Crystal record: Au2Mg (I4/mmm)

This crystal was modelled from Cr2Al (I4/mmm) by replacing Cr by Au, then replacing Al by Mg.

Structure relaxed by r2SCAN in the program VASP. Relaxed separately: PBEsol (VASP), the machine-learned potential MACE-MPA-0 and LAK (VASP).

Computing times, on virtual CPUs of a shared AMD EPYC server
Method | k-points | One run
r2SCAN (VASP) | 11×11×11 | 95 s on 1 CPU
PBEsol (VASP) | 11×11×11 | 40 s on 1 CPU
LAK (VASP) | 11×11×11 | 3.3 min on 1 CPU
MACE-MPA-0 | n/a | under 1 s on 1 CPU
One run is the wall time to compute the 3-atom cell from scratch, at fixed geometry with those k-points, plus any analysis of its bands, orbitals and charges, which differs between methods.

The Fermi velocity is from interpolated bands, which at times puts it 10 to 20% too low. The density of states is a broadened average over interpolated bands, and can be 20% or more from the value at the Fermi level itself.

{"space_group": "I4/mmm (No. 139)", "abc_angstrom": [3.436, 3.436, 8.908], "angles": [90, 90, 90], "sites": [["Mg", "2a", 0, 0, 0], ["Au", "4e", 0, 0, 0.3398]]}

Property | r2SCAN | PBEsol | MACE-MPA-0 | LAK
Formation energy (eV/atom) | −0.483 | −0.465 | −0.478 | −0.417
Volume per atom (Å³) | 17.53 | 17.17 | 18.25 | 18.63
Bulk modulus (GPa) | n/a | 115 | 94 | n/a
Density of states at E_F (states/eV per atom) | 0.30 | 0.31 | n/a | 0.30
Shear modulus (GPa) | n/a | 20 | 25 | n/a
Highest phonon at Γ (cm⁻¹) | 221 | 234 | 213 | n/a
Mean Fermi velocity (10⁵ m/s) | 11.5 | 11.1 | n/a | 11.5

It has no band gap in r2SCAN, and the states at the Fermi level are mainly Au p, Au d and Au s. Local-orbital rev-vdW-DF2 in the program CP2K has no result, as it failed a test of convergence. The force field EAM has no result, as its cell changes shape by over a third as it relaxes.

At 0 K, r2SCAN finds no imaginary vibration at the zone centre.